Relaxed structures: NpCuSbO

Shear strain was applied to NpCuSbO between [110] and [001]. The strain is the decrease of the right angle between them, in hundredths of a radian. Only the atoms relaxed in the strained cells.

NpCuSbO (P4/nmm), +1.8% shear strain between [110] and [001], spin-polarized, relaxed in PBEsol (VASP):
{"group": "C2/m", "cell": {"a": 5.561, "b": 5.561, "c": 8.82, "beta": 91.03}, "sites": [["Cu", "4g", 0, 0.2433, 0], ["Np", "4i", 0.2473, 0, 0.367], ["O", "4h", 0, 0.2501, 0.5], ["Sb", "4i", 0.2465, 0.5, 0.1893]]}

NpCuSbO (P4/nmm), +3.6% shear strain between [110] and [001], spin-polarized, relaxed in PBEsol (VASP):
{"group": "C2/m", "cell": {"a": 5.562, "b": 5.561, "c": 8.821, "beta": 92.06}, "sites": [["Cu", "4g", 0, 0.2374, 0], ["Np", "4i", 0.2447, 0, 0.367], ["O", "4h", 0, 0.2501, 0.5], ["Sb", "4i", 0.2433, 0.5, 0.1891]]}

NpCuSbO (P4/nmm), +5.4% shear strain between [110] and [001], spin-polarized, relaxed in PBEsol (VASP):
{"group": "C2/m", "cell": {"a": 5.563, "b": 5.561, "c": 8.823, "beta": 93.09}, "sites": [["Cu", "4g", 0, 0.2323, 0], ["Np", "4i", 0.2422, 0, 0.367], ["O", "4h", 0, 0.2502, 0.5], ["Sb", "4i", 0.2406, 0.5, 0.1888]]}
